Relaxed structures: Hf3Zr2O10

Biaxial strain was applied to Hf3Zr2O10 in the (001) plane. Positive strain is tensile. The atoms and the rest of the lattice relaxed, so that the only stress is the imposed one.

Hf3Zr2O10 (I4/mmm), relaxed in PBEsol (VASP):
{"group": "I4/mmm", "cell": {"a": 3.563, "c": 25.197}, "sites": [["Hf", "2a", 0, 0, 0], ["Hf", "4e", 0, 0, 0.2003], ["O", "4d", 0, 0.5, 0.25], ["O", "8g", 0, 0.5, 0.0496], ["O", "8g", 0, 0.5, 0.1506], ["Zr", "4e", 0, 0, 0.3999]]}

Hf3Zr2O10 (I4/mmm), -1.5% biaxial strain in the (001) plane, relaxed in r2SCAN (VASP):
{"group": "I4/mmm", "cell": {"a": 3.522, "c": 25.43}, "sites": [["Hf", "2a", 0, 0, 0], ["Hf", "4e", 0, 0, 0.2003], ["O", "4d", 0, 0.5, 0.25], ["O", "8g", 0, 0.5, 0.0496], ["O", "8g", 0, 0.5, 0.1508], ["Zr", "4e", 0, 0, 0.3998]]}

Hf3Zr2O10 (I4/mmm), -1.5% biaxial strain in the (001) plane, relaxed in PBEsol (VASP):
{"group": "I4/mmm", "cell": {"a": 3.509, "c": 25.348}, "sites": [["Hf", "2a", 0, 0, 0], ["Hf", "4e", 0, 0, 0.2003], ["O", "4d", 0, 0.5, 0.25], ["O", "8g", 0, 0.5, 0.0496], ["O", "8g", 0, 0.5, 0.1507], ["Zr", "4e", 0, 0, 0.3999]]}

Hf3Zr2O10 (I4/mmm), +1.5% biaxial strain in the (001) plane, relaxed in r2SCAN (VASP):
{"group": "I4/mmm", "cell": {"a": 3.629, "c": 25.159}, "sites": [["Hf", "2a", 0, 0, 0], ["Hf", "4e", 0, 0, 0.2003], ["O", "4d", 0, 0.5, 0.25], ["O", "8g", 0, 0.5, 0.0496], ["O", "8g", 0, 0.5, 0.1507], ["Zr", "4e", 0, 0, 0.3998]]}

Hf3Zr2O10 (I4/mmm), +1.5% biaxial strain in the (001) plane, relaxed in PBEsol (VASP):
{"group": "I4/mmm", "cell": {"a": 3.616, "c": 25.061}, "sites": [["Hf", "2a", 0, 0, 0], ["Hf", "4e", 0, 0, 0.2002], ["O", "4d", 0, 0.5, 0.25], ["O", "8g", 0, 0.5, 0.0496], ["O", "8g", 0, 0.5, 0.1506], ["Zr", "4e", 0, 0, 0.3999]]}

Hf3Zr2O10 (I4/mmm), +3% biaxial strain in the (001) plane, relaxed in r2SCAN (VASP):
{"group": "I4/mmm", "cell": {"a": 3.683, "c": 25.045}, "sites": [["Hf", "2a", 0, 0, 0], ["Hf", "4e", 0, 0, 0.2003], ["O", "4d", 0, 0.5, 0.25], ["O", "8g", 0, 0.5, 0.0496], ["O", "8g", 0, 0.5, 0.1507], ["Zr", "4e", 0, 0, 0.3999]]}

Hf3Zr2O10 (I4/mmm), +3% biaxial strain in the (001) plane, relaxed in PBEsol (VASP):
{"group": "I4/mmm", "cell": {"a": 3.67, "c": 24.94}, "sites": [["Hf", "2a", 0, 0, 0], ["Hf", "4e", 0, 0, 0.2002], ["O", "4d", 0, 0.5, 0.25], ["O", "8g", 0, 0.5, 0.0496], ["O", "8g", 0, 0.5, 0.1506], ["Zr", "4e", 0, 0, 0.3999]]}

Hf3Zr2O10 (I4/mmm), +3% biaxial strain in the (001) plane, other dimensions held, relaxed in r2SCAN (VASP):
{"group": "I4/mmm", "cell": {"a": 3.683, "c": 25.287}, "sites": [["Hf", "2a", 0, 0, 0], ["Hf", "4e", 0, 0, 0.2003], ["O", "4d", 0, 0.5, 0.25], ["O", "8g", 0, 0.5, 0.0496], ["O", "8g", 0, 0.5, 0.1507], ["Zr", "4e", 0, 0, 0.3998]]}

Hf3Zr2O10 (I4/mmm), +3% biaxial strain in the (001) plane, other dimensions held, relaxed in PBEsol (VASP):
{"group": "I4/mmm", "cell": {"a": 3.67, "c": 25.197}, "sites": [["Hf", "2a", 0, 0, 0], ["Hf", "4e", 0, 0, 0.2002], ["O", "4d", 0, 0.5, 0.25], ["O", "8g", 0, 0.5, 0.0496], ["O", "8g", 0, 0.5, 0.1506], ["Zr", "4e", 0, 0, 0.3999]]}
